Relaxed structures from a DFT study of B on Si's site in HfSiO4 (I41/amd)

They can include metastable forms and reference structures, such as a clean host or a free molecule. Learned potentials proposed many of the starting structures, and made any amorphous part.

A periodic cell (BHf16O64Si15, charge -1), relaxed in r2SCAN:
96
Lattice="6.5812 -6.5812 5.9708 6.5812 6.5812 5.9708 -6.5812 -6.5812 5.9708" pbc="T T T"
O -1.223 -1.656 2.66
O 1.223 -1.655 2.66
Si 0 -1.652 3.733
Hf 3.213 1.645 3.694
O 3.287 -2.864 4.144
O 3.282 -0.431 4.142
O 0 -2.87 4.81
O 0 -0.446 4.815
Hf 0.001 -4.937 5.225
Si 3.291 -1.646 5.225
O -4.49 -4.936 5.634
O -2.066 -4.937 5.638
O 2.066 -4.937 5.638
O 4.491 -4.935 5.634
O 2.058 1.644 5.599
O 4.497 1.644 5.629
O 4.506 -1.656 6.308
O 2.073 -1.649 6.305
Si -3.283 -4.937 6.716
Si 3.284 -4.937 6.716
Hf 0.001 -1.632 6.726
Si 3.275 1.645 6.693
Hf 6.581 -1.722 6.756
Hf 6.581 5.017 6.756
O 0 -6.159 7.14
O 0.001 -3.715 7.139
O 6.582 0.414 7.131
O 6.582 2.874 7.13
O 6.582 -6.082 7.227
O 6.583 -3.792 7.236
O -3.28 -6.159 7.789
O 3.281 -6.159 7.789
O -3.28 -3.714 7.789
O 3.28 -3.714 7.789
O 3.272 0.427 7.778
O 3.272 2.862 7.779
Hf -3.287 -8.23 8.21
Hf 3.287 -8.23 8.21
Si 0.001 -4.936 8.222
B 6.583 -4.925 8.209
Hf 3.288 -1.643 8.21
Si 6.582 1.645 8.198
O -1.217 -8.248 8.643
O 1.217 -8.247 8.643
O -1.217 -1.628 8.64
O 1.218 -1.627 8.641
O 5.359 -1.635 8.632
O 7.803 -1.635 8.632
O 5.436 -4.934 9.19
O 7.728 -4.935 9.188
O -1.229 -4.936 9.289
O 1.23 -4.936 9.29
O 5.36 1.645 9.281
O 7.803 1.645 9.281
Si 0 -8.245 9.729
Hf 3.371 -4.936 9.663
Si 0 -1.631 9.726
Si 6.581 -1.638 9.705
Hf 3.276 1.645 9.693
Hf 9.887 1.645 9.695
O 3.295 -9.446 10.115
O 3.301 -7.013 10.113
O 3.301 -2.86 10.113
O 9.862 -2.86 10.113
O 3.294 -0.427 10.115
O 9.87 -0.427 10.115
O 0 -9.461 10.825
O 0 -7.022 10.793
O 0 -2.852 10.791
O 6.582 -2.846 10.787
O 0 -0.413 10.819
O 6.581 -0.421 10.783
Hf 6.582 -4.937 11.065
Si 3.291 -8.227 11.196
Hf 0 -4.936 11.195
Si 3.292 -1.646 11.196
Si 9.872 -1.645 11.195
Hf 0 -11.521 11.324
O 2.085 -4.937 11.6
O 4.524 -4.937 11.57
O 2.076 -8.237 12.279
O 4.509 -8.23 12.276
O 2.076 -1.636 12.278
O 4.51 -1.643 12.277
O 8.653 -1.642 12.276
O 11.086 -1.636 12.278
Si 3.307 -4.937 12.663
Hf 6.582 -1.661 12.698
O 6.582 -6.159 13.102
O 6.582 -3.714 13.102
O 3.31 -6.154 13.749
O 3.31 -3.72 13.75
Hf 3.294 -8.225 14.182
Si 6.582 -4.937 14.181
O 5.359 -4.937 15.259
O 7.804 -4.937 15.259

A periodic cell (BHf16O64Si15, charge +1), relaxed in r2SCAN:
96
Lattice="6.5812 -6.5812 5.9708 6.5812 6.5812 5.9708 -6.5812 -6.5812 5.9708" pbc="T T T"
O -1.196 -1.598 2.611
O 1.197 -1.598 2.612
Si 0 -1.626 3.727
Hf 3.254 1.646 3.719
O 3.273 -2.859 4.138
O 3.279 -0.427 4.141
O 0 -2.866 4.78
O 0 -0.439 4.829
Hf 0 -4.937 5.23
Si 3.287 -1.644 5.223
O -4.519 -4.929 5.609
O -2.081 -4.936 5.637
O 2.081 -4.937 5.637
O 4.52 -4.928 5.609
O 2.083 1.645 5.641
O 4.522 1.646 5.629
O 2.078 -1.653 6.314
O 4.519 -1.647 6.293
Si -3.312 -4.935 6.708
Si 3.313 -4.935 6.708
Hf 0 -1.648 6.715
Hf 6.581 -1.532 6.719
Si 3.306 1.645 6.711
Hf 6.581 4.82 6.72
O 0 -6.159 7.122
O 0.001 -3.715 7.122
O 6.582 0.444 7.118
O 6.582 2.844 7.117
O 6.58 -5.7 7.219
O 6.587 -4.158 7.272
O -3.318 -6.151 7.791
O 3.319 -6.151 7.791
O -3.316 -3.72 7.793
O 3.317 -3.72 7.793
O 3.308 0.426 7.793
O 3.307 2.864 7.794
Hf -3.283 -8.223 8.209
Hf 3.283 -8.224 8.209
Si 0 -4.937 8.198
Hf 3.283 -1.647 8.209
Si 6.582 1.645 8.223
O -1.217 -8.253 8.644
O 1.217 -8.252 8.645
B 6.581 -4.914 8.568
O 5.385 -1.696 8.582
O 7.778 -1.696 8.582
O -1.217 -1.622 8.644
O 1.217 -1.621 8.644
O -1.223 -4.937 9.275
O 1.224 -4.937 9.275
O 5.431 -4.936 9.33
O 7.733 -4.939 9.331
O 5.363 1.645 9.283
O 7.801 1.645 9.283
Si 0 -8.247 9.721
Hf 3.328 -4.936 9.689
Si 6.582 -1.666 9.699
Si 0 -1.628 9.72
Hf 3.298 1.646 9.697
Hf 9.865 1.646 9.699
O 3.309 -9.44 10.109
O 3.303 -7.009 10.112
O 3.303 -2.863 10.113
O 9.859 -2.863 10.113
O 3.307 -0.43 10.111
O 9.856 -0.43 10.11
O 0 -7.008 10.781
O 0 -2.866 10.781
O 6.582 -2.854 10.8
O 6.582 -0.425 10.751
O 0 -9.435 10.861
O 0 -0.44 10.859
Hf 0 -11.518 11.099
Hf -0.001 -4.937 11.141
Si 3.295 -8.226 11.194
Hf 6.582 -4.938 11.214
Si 3.295 -1.645 11.194
Si 9.869 -1.645 11.194
O 2.06 -4.936 11.6
O 4.499 -4.936 11.611
O 2.063 -8.228 12.264
O 4.504 -8.234 12.285
O 2.062 -1.643 12.264
O 4.504 -1.638 12.285
O 8.659 -1.637 12.285
O 11.101 -1.643 12.264
Si 3.276 -4.936 12.681
Hf 6.582 -1.645 12.686
O 6.582 -6.162 13.099
O 6.582 -3.712 13.1
O 3.274 -6.154 13.764
O 3.275 -3.717 13.764
Hf 3.299 -8.229 14.181
Si 6.582 -4.937 14.154
O 5.372 -4.939 15.245
O 7.791 -4.939 15.245

A periodic cell (BHf16O64Si15, charge +3), relaxed in r2SCAN:
96
Lattice="6.5812 -6.5812 5.9708 6.5812 6.5812 5.9708 -6.5812 -6.5812 5.9708" pbc="T T T"
O -1.228 -1.658 2.648
O 1.214 -1.657 2.647
Si -0.007 -1.646 3.725
Hf 3.261 1.643 3.698
O 3.286 -2.869 4.142
O 3.27 -0.427 4.139
O -0.007 -2.859 4.806
O -0.006 -0.415 4.785
Hf -0.006 -4.935 5.22
Si 3.283 -1.647 5.22
O -2.082 -4.935 5.635
O 2.069 -4.935 5.635
O 2.053 1.642 5.594
O 4.493 1.642 5.624
O -4.527 -4.94 5.656
O 4.512 -4.939 5.655
O 4.502 -1.658 6.301
O 2.062 -1.644 6.298
Si -3.295 -4.936 6.715
Si 3.282 -4.936 6.716
Hf 6.573 -1.669 6.744
Hf -0.007 -1.643 6.722
Si 3.269 1.645 6.694
Hf 6.572 4.957 6.745
O -0.007 -6.156 7.13
O -0.006 -3.715 7.131
O 6.575 0.422 7.127
O 6.574 2.868 7.126
O 6.571 -6.074 7.258
O 6.573 -3.799 7.255
O -3.284 -6.155 7.795
O 3.271 -6.155 7.796
O -3.285 -3.715 7.794
O 3.272 -3.715 7.794
O 3.268 0.429 7.777
O 3.27 2.862 7.775
Hf -3.289 -8.231 8.207
Hf 3.276 -8.233 8.205
Si -0.007 -4.936 8.207
B 6.575 -4.935 8.198
Hf 3.28 -1.637 8.206
Si 6.573 1.646 8.204
O -1.224 -8.243 8.636
O 1.209 -8.242 8.636
O -1.224 -1.63 8.636
O 1.211 -1.631 8.637
O 5.354 -1.635 8.618
O 7.794 -1.634 8.618
O 7.715 -4.933 9.146
O 5.439 -4.932 9.154
O -1.23 -4.935 9.284
O 1.217 -4.935 9.284
O 5.352 1.647 9.28
O 7.795 1.647 9.281
Si -0.008 -8.241 9.719
Hf 3.305 -4.938 9.667
Si -0.007 -1.63 9.719
Si 6.574 -1.642 9.697
Hf 3.28 1.645 9.689
Hf 9.867 1.644 9.69
O 3.282 -9.449 10.113
O 3.296 -7.009 10.111
O 3.297 -2.866 10.113
O 9.85 -2.866 10.112
O 3.284 -0.425 10.112
O 9.866 -0.424 10.112
O -0.008 -9.455 10.819
O -0.007 -7.016 10.788
O -0.007 -2.855 10.788
O 6.575 -2.87 10.76
O -0.008 -0.414 10.818
O 6.574 -0.427 10.777
Hf 6.577 -4.932 11.142
Hf -0.007 -11.514 11.242
Si 3.285 -8.229 11.192
Hf -0.008 -4.937 11.191
Si 3.285 -1.643 11.192
Si 9.863 -1.644 11.191
O 2.074 -4.939 11.595
O 4.514 -4.938 11.564
O 2.064 -8.241 12.272
O 4.506 -8.223 12.27
O 2.063 -1.629 12.271
O 4.505 -1.647 12.271
O 8.643 -1.645 12.27
O 11.084 -1.631 12.271
Si 3.299 -4.936 12.664
Hf 6.574 -1.648 12.693
O 6.575 -6.153 13.093
O 6.575 -3.719 13.091
O 3.298 -6.153 13.748
O 3.296 -3.718 13.746
Hf 3.29 -8.22 14.178
Si 6.574 -4.935 14.177
O 5.356 -4.933 15.26
O 7.792 -4.933 15.26

A periodic cell (BHf16O64Si15, atomic moments summing to 0.8 μB), relaxed in r2SCAN:
96
Lattice="6.5812 -6.5812 5.9708 6.5812 6.5812 5.9708 -6.5812 -6.5812 5.9708" pbc="T T T"
O -1.218 -1.659 2.652
O 1.219 -1.659 2.652
Si 0 -1.651 3.73
Hf 3.272 1.644 3.701
O 3.291 -2.864 4.145
O 3.28 -0.43 4.143
O 0 -2.862 4.813
O 0 -0.427 4.797
Hf 0 -4.936 5.224
Si 3.289 -1.647 5.225
O -2.074 -4.936 5.637
O 2.075 -4.937 5.636
O 2.066 1.645 5.589
O 4.499 1.645 5.628
O -4.509 -4.937 5.652
O 4.509 -4.936 5.652
O 4.507 -1.657 6.307
O 2.072 -1.646 6.305
Si -3.285 -4.936 6.72
Si 3.286 -4.936 6.719
Hf 6.582 -1.665 6.748
Hf 0 -1.633 6.726
Si 3.275 1.645 6.693
Hf 6.582 4.954 6.748
O 0 -6.157 7.136
O 0.001 -3.715 7.137
O 6.581 0.425 7.129
O 6.581 2.864 7.129
O 6.581 -6.077 7.245
O 6.582 -3.796 7.247
O -3.277 -6.155 7.797
O 3.277 -6.154 7.797
O -3.277 -3.718 7.797
O 3.278 -3.719 7.798
O 3.272 0.429 7.779
O 3.272 2.86 7.779
Hf -3.284 -8.234 8.21
Hf 3.285 -8.234 8.211
Si 0 -4.936 8.213
B 6.582 -4.932 8.209
Hf 3.285 -1.64 8.211
Si 6.582 1.645 8.207
O -1.215 -8.246 8.642
O 1.216 -8.246 8.642
O -1.216 -1.628 8.642
O 1.216 -1.627 8.641
O 5.363 -1.632 8.623
O 7.8 -1.632 8.624
O 5.441 -4.935 9.174
O 7.722 -4.935 9.174
O -1.219 -4.937 9.292
O 1.22 -4.936 9.291
O 5.36 1.645 9.283
O 7.803 1.645 9.284
Si 0 -8.244 9.727
Hf 3.31 -4.936 9.674
Si 0 -1.63 9.726
Si 6.581 -1.641 9.701
Hf 3.279 1.645 9.694
Hf 9.884 1.645 9.692
O 3.291 -9.446 10.116
O 3.302 -7.011 10.113
O 3.302 -2.861 10.113
O 9.862 -2.861 10.113
O 3.291 -0.426 10.116
O 9.873 -0.427 10.116
O 0 -9.452 10.831
O 0 -7.02 10.792
O 0 -2.854 10.791
O 6.581 -2.864 10.768
O 0 -0.422 10.831
O 6.581 -0.43 10.784
Hf 6.581 -4.937 11.121
Si 3.293 -8.228 11.195
Hf 0.002 -4.937 11.196
Si 3.292 -1.644 11.195
Si 9.871 -1.644 11.196
Hf 0.001 -11.518 11.27
O 2.083 -4.936 11.599
O 4.516 -4.936 11.56
O 2.075 -8.239 12.277
O 4.51 -8.227 12.275
O 2.076 -1.635 12.277
O 4.51 -1.646 12.275
O 8.653 -1.646 12.275
O 11.087 -1.635 12.278
Si 3.307 -4.937 12.665
Hf 6.581 -1.658 12.698
O 6.582 -6.153 13.097
O 6.582 -3.72 13.097
O 3.31 -6.152 13.749
O 3.31 -3.721 13.749
Hf 3.297 -8.22 14.179
Si 6.582 -4.937 14.181
O 5.365 -4.936 15.265
O 7.799 -4.937 15.265

A periodic cell (BHf16O64Si15, charge +2, atomic moments summing to 0.9 μB), relaxed in r2SCAN:
96
Lattice="6.5812 -6.5812 5.9708 6.5812 6.5812 5.9708 -6.5812 -6.5812 5.9708" pbc="T T T"
O -1.197 -1.598 2.611
O 1.197 -1.597 2.611
Si 0 -1.625 3.726
Hf 3.268 1.646 3.723
O 3.275 -2.862 4.14
O 3.281 -0.427 4.142
O 0.001 -2.865 4.781
O 0 -0.432 4.825
Hf 0.001 -4.937 5.228
Si 3.289 -1.645 5.223
O -4.529 -4.93 5.615
O -2.084 -4.936 5.638
O 2.085 -4.937 5.637
O 4.53 -4.93 5.615
O 2.084 1.645 5.643
O 4.523 1.645 5.626
O 2.077 -1.652 6.312
O 4.52 -1.649 6.292
Si -3.315 -4.935 6.709
Si 3.316 -4.936 6.709
Hf 0 -1.649 6.715
Hf 6.581 -1.527 6.719
Si 3.308 1.645 6.711
Hf 6.581 4.811 6.72
O 0.001 -6.157 7.12
O 0.001 -3.716 7.12
O 6.582 0.444 7.118
O 6.582 2.841 7.117
O 6.581 -5.677 7.237
O 6.585 -4.163 7.278
O -3.317 -6.152 7.792
O 3.318 -6.152 7.792
O -3.315 -3.72 7.793
O 3.315 -3.72 7.793
O 3.312 0.425 7.793
O 3.311 2.864 7.793
Hf -3.283 -8.224 8.209
Hf 3.283 -8.225 8.208
Si 0.001 -4.937 8.197
Hf 3.283 -1.647 8.209
Si 6.582 1.643 8.223
O -1.217 -8.252 8.643
O 1.218 -8.251 8.644
B 6.582 -4.914 8.582
O 5.385 -1.696 8.582
O 7.778 -1.696 8.582
O -1.217 -1.621 8.644
O 1.217 -1.62 8.644
O -1.222 -4.937 9.273
O 1.223 -4.937 9.273
O 5.427 -4.935 9.331
O 7.736 -4.936 9.332
O 5.364 1.644 9.286
O 7.8 1.644 9.285
Si 0 -8.246 9.72
Hf 3.314 -4.936 9.692
Si 6.582 -1.667 9.697
Si 0 -1.626 9.721
Hf 3.303 1.645 9.694
Hf 9.861 1.645 9.695
O 3.306 -9.443 10.111
O 3.301 -7.008 10.113
O 3.3 -2.864 10.113
O 9.862 -2.864 10.113
O 3.305 -0.428 10.112
O 9.858 -0.428 10.112
O 0 -7.007 10.779
O 0 -2.868 10.779
O 6.582 -2.86 10.795
O 6.582 -0.427 10.752
O -0.001 -9.434 10.86
O 0 -0.439 10.863
Hf 0 -11.517 11.075
Hf 0 -4.938 11.144
Si 3.293 -8.227 11.194
Hf 6.582 -4.938 11.222
Si 3.293 -1.646 11.194
Si 9.87 -1.645 11.194
O 2.059 -4.936 11.597
O 4.498 -4.937 11.613
O 2.061 -8.23 12.263
O 4.505 -8.233 12.283
O 2.061 -1.643 12.264
O 4.505 -1.64 12.283
O 8.659 -1.64 12.283
O 11.102 -1.643 12.264
Si 3.274 -4.936 12.682
Hf 6.582 -1.644 12.685
O 6.582 -6.161 13.097
O 6.582 -3.712 13.098
O 3.27 -6.155 13.764
O 3.271 -3.717 13.764
Hf 3.299 -8.229 14.181
Si 6.582 -4.937 14.151
O 5.371 -4.938 15.24
O 7.792 -4.938 15.241

A periodic cell (BHf16O64Si15, charge +2, atomic moments summing to 0.9 μB), relaxed in r2SCAN:
96
Lattice="6.5812 -6.5812 5.9708 6.5812 6.5812 5.9708 -6.5812 -6.5812 5.9708" pbc="T T T"
O -1.196 -1.597 2.616
O 1.197 -1.597 2.617
Si 0.001 -1.617 3.728
Hf 3.291 1.649 3.733
O 3.278 -2.856 4.146
O 3.284 -0.422 4.146
O 0.001 -2.856 4.785
O 0 -0.425 4.826
Hf 0.001 -4.935 5.23
Si 3.291 -1.639 5.227
O -4.525 -4.911 5.613
O -2.085 -4.937 5.645
O 2.087 -4.937 5.644
O 4.527 -4.911 5.613
O 4.524 1.649 5.631
O 2.088 1.645 5.654
O 2.081 -1.647 6.315
O 4.522 -1.641 6.298
Si -3.315 -4.931 6.715
Si 3.316 -4.931 6.715
Hf 0 -1.656 6.711
Hf 6.582 -1.489 6.72
Si 3.312 1.648 6.719
Hf 6.582 4.821 6.718
O 6.583 -5.781 7.019
O 0.001 -6.159 7.125
O 0.001 -3.723 7.12
O 6.581 0.46 7.128
O 6.582 2.858 7.124
O 6.584 -4.357 7.322
O -3.326 -6.145 7.799
O 3.326 -6.144 7.799
O -3.319 -3.719 7.802
O 3.32 -3.719 7.801
O 3.32 0.429 7.799
O 3.317 2.866 7.8
Hf -3.283 -8.221 8.214
Hf 3.284 -8.221 8.215
Si 0.001 -4.939 8.199
Hf 3.28 -1.645 8.213
Si 6.582 1.662 8.229
O 5.391 -1.714 8.582
O 7.773 -1.714 8.582
O -1.216 -1.641 8.635
O 1.217 -1.64 8.635
O -1.214 -8.257 8.655
O 1.215 -8.257 8.655
B 6.582 -4.796 8.693
O -1.217 -4.935 9.278
O 1.219 -4.935 9.278
O 5.367 1.654 9.292
O 7.797 1.654 9.292
O 5.425 -4.923 9.357
O 7.738 -4.923 9.359
Si 0 -8.249 9.735
Hf 3.291 -4.932 9.705
Si 6.582 -1.67 9.705
Si 0.001 -1.647 9.71
Hf 3.311 1.65 9.7
Hf 9.853 1.649 9.698
O 3.305 -9.437 10.116
O 3.299 -7.003 10.117
O 3.301 -2.861 10.12
O 9.863 -2.861 10.12
O 3.305 -0.427 10.115
O 9.859 -0.428 10.115
O 0 -7.002 10.784
O 0 -2.873 10.781
O 6.582 -2.862 10.804
O 0 -0.452 10.827
O 6.582 -0.428 10.753
O 0 -9.434 10.885
Hf 0.001 -11.53 11.026
Si 3.291 -8.221 11.198
Hf 0.002 -4.93 11.155
Si 3.294 -1.642 11.199
Si 9.87 -1.642 11.2
Hf 6.581 -4.943 11.273
O 2.059 -4.933 11.602
O 4.495 -4.936 11.625
O 2.06 -8.223 12.268
O 4.502 -8.228 12.285
O 2.061 -1.636 12.267
O 4.503 -1.637 12.291
O 8.661 -1.637 12.291
O 11.103 -1.636 12.268
Si 3.27 -4.934 12.69
Hf 6.581 -1.645 12.693
O 6.582 -6.166 13.102
O 6.582 -3.716 13.105
O 3.262 -6.152 13.77
O 3.266 -3.715 13.77
Hf 3.302 -8.226 14.182
Si 6.582 -4.942 14.152
O 5.366 -4.942 15.23
O 7.798 -4.942 15.23

A periodic cell (BHf16O64Si15, charge +1), relaxed in r2SCAN:
96
Lattice="6.5812 -6.5812 5.9708 6.5812 6.5812 5.9708 -6.5812 -6.5812 5.9708" pbc="T T T"
O -1.208 -1.605 2.656
O 1.22 -1.611 2.66
Si 0.004 -1.645 3.741
Hf 3.255 1.646 3.692
O 3.287 -0.413 4.133
O 3.346 -2.845 4.163
O 0 -2.865 4.809
O 0.004 -0.444 4.823
Hf 0.002 -4.93 5.243
Si 3.309 -1.613 5.231
O -4.519 -4.977 5.605
O 4.522 -4.988 5.603
O -2.082 -4.923 5.635
O 2.089 -4.924 5.637
O 2.076 1.654 5.602
O 4.513 1.674 5.624
O 6.53 -3.212 6.032
O 2.081 -1.651 6.301
O 4.514 -1.528 6.324
Si -3.315 -4.939 6.7
Si 3.321 -4.939 6.701
Hf -0.001 -1.648 6.696
Si 3.292 1.662 6.696
Hf 6.585 5.008 6.755
Hf 6.581 -1.326 6.876
O -0.002 -6.16 7.128
O 0.004 -3.722 7.128
O 6.587 0.626 7.134
O 6.584 2.993 7.146
O 6.589 -5.964 7.221
O -3.278 -6.151 7.783
O 3.285 -6.15 7.786
O -3.347 -3.714 7.776
O 3.355 -3.712 7.776
O 3.306 0.448 7.784
O 3.279 2.876 7.786
Hf -3.29 -8.216 8.209
Hf 3.304 -8.215 8.205
Si 0.002 -4.941 8.204
Hf 3.273 -1.629 8.196
Si 6.587 1.814 8.245
B 6.588 -5.351 8.473
O -1.212 -8.215 8.643
O 1.222 -8.185 8.615
O -1.215 -1.647 8.618
O 1.216 -1.645 8.616
O 5.387 -1.637 8.619
O 7.781 -1.635 8.62
O 5.451 -5.049 9.217
O 7.717 -5.037 9.216
O -1.218 -4.94 9.284
O 1.221 -4.946 9.285
O 5.366 1.708 9.299
O 7.806 1.713 9.3
Si 0.016 -8.143 9.675
Hf 3.333 -4.938 9.665
Si 0.001 -1.683 9.685
Si 6.584 -1.658 9.73
Hf 3.292 1.652 9.693
Hf 9.878 1.655 9.694
O 3.256 -9.429 10.12
O 3.294 -6.996 10.106
O 3.305 -2.858 10.098
O 9.863 -2.857 10.095
O 3.313 -0.431 10.098
O 9.862 -0.429 10.094
O 0.233 -9.597 10.558
O -0.014 -7.044 10.839
O 0.004 -2.873 10.77
O 6.581 -2.878 10.777
O 0 -0.497 10.811
O 6.585 -0.429 10.781
Hf 0.007 -11.68 11.107
Si 3.27 -8.203 11.197
Hf 6.582 -4.951 11.161
Hf 0.001 -4.866 11.173
Si 3.298 -1.643 11.187
Si 9.875 -1.641 11.183
O 2.069 -4.912 11.598
O 4.508 -4.919 11.573
O 4.496 -8.236 12.271
O 2.058 -8.128 12.286
O 2.074 -1.618 12.265
O 4.513 -1.649 12.273
O 8.658 -1.648 12.264
O 11.096 -1.619 12.265
Si 3.293 -4.917 12.668
Hf 6.586 -1.652 12.679
O 6.565 -6.161 13.057
O 6.595 -3.717 13.109
O 3.292 -6.133 13.756
O 3.304 -3.704 13.759
Si 6.587 -4.964 14.143
Hf 3.308 -8.213 14.162
O 7.807 -5.05 15.214
O 5.378 -4.984 15.236

A periodic cell (BHf16O64Si15, charge +2, atomic moments summing to 0.9 μB), relaxed in r2SCAN:
96
Lattice="6.5812 -6.5812 5.9708 6.5812 6.5812 5.9708 -6.5812 -6.5812 5.9708" pbc="T T T"
O -1.209 -1.609 2.659
O 1.219 -1.612 2.661
Si 0.005 -1.644 3.744
Hf 3.259 1.648 3.698
O 3.289 -0.415 4.138
O 3.356 -2.851 4.167
O 0.003 -2.864 4.813
O 0.002 -0.442 4.823
Hf 0.001 -4.933 5.247
Si 3.309 -1.617 5.23
O -4.533 -4.952 5.618
O 4.537 -4.967 5.614
O -2.091 -4.927 5.635
O 2.096 -4.928 5.635
O 2.076 1.656 5.605
O 4.516 1.674 5.625
O 6.506 -3.161 5.936
O 2.087 -1.649 6.304
O 4.522 -1.543 6.327
Si -3.318 -4.933 6.705
Si 3.323 -4.934 6.705
Hf -0.002 -1.647 6.698
Si 3.294 1.662 6.696
Hf 6.587 4.993 6.756
Hf 6.588 -1.306 6.895
O -0.001 -6.156 7.121
O 0.003 -3.72 7.128
O 6.583 0.629 7.136
O 6.586 2.99 7.145
O 6.584 -5.948 7.216
O -3.287 -6.149 7.785
O 3.297 -6.147 7.787
O -3.34 -3.712 7.782
O 3.35 -3.709 7.777
O 3.315 0.44 7.779
O 3.278 2.871 7.792
Hf -3.29 -8.216 8.201
Hf 3.303 -8.216 8.198
Si 0.003 -4.941 8.201
Hf 3.269 -1.634 8.211
Si 6.587 1.816 8.25
B 6.585 -5.344 8.469
O -1.216 -8.19 8.634
O 1.227 -8.164 8.607
O -1.213 -1.645 8.617
O 1.217 -1.644 8.617
O 5.389 -1.643 8.622
O 7.784 -1.629 8.627
O 5.452 -5.039 9.211
O 7.719 -5.042 9.212
O -1.216 -4.95 9.283
O 1.224 -4.952 9.28
O 5.366 1.713 9.302
O 7.807 1.713 9.303
Si 0.016 -8.103 9.652
Hf 3.33 -4.934 9.673
Si 0.003 -1.694 9.683
Si 6.585 -1.661 9.735
Hf 3.297 1.648 9.692
Hf 9.875 1.651 9.691
O 3.238 -9.432 10.125
O 3.29 -6.998 10.111
O 3.303 -2.858 10.1
O 9.866 -2.856 10.098
O 3.305 -0.428 10.105
O 9.876 -0.425 10.103
O 0.187 -9.606 10.501
O -0.006 -7.048 10.849
O 0.004 -2.882 10.768
O 6.587 -2.881 10.781
O -0.001 -0.51 10.815
O 6.581 -0.43 10.782
Hf 0.013 -11.714 11.103
Si 3.266 -8.206 11.199
Hf 6.584 -4.951 11.169
Hf 0.004 -4.867 11.169
Si 3.295 -1.644 11.189
Si 9.879 -1.643 11.187
O 2.072 -4.913 11.598
O 4.511 -4.918 11.575
O 2.047 -8.156 12.29
O 4.49 -8.234 12.272
O 4.511 -1.651 12.272
O 2.072 -1.622 12.27
O 8.661 -1.646 12.265
O 11.1 -1.626 12.271
Si 3.296 -4.919 12.668
Hf 6.587 -1.651 12.671
O 6.569 -6.161 13.055
O 6.596 -3.712 13.121
O 3.285 -6.139 13.752
O 3.308 -3.708 13.764
Si 6.589 -4.967 14.143
Hf 3.316 -8.217 14.176
O 7.809 -5.065 15.218
O 5.381 -5.004 15.239
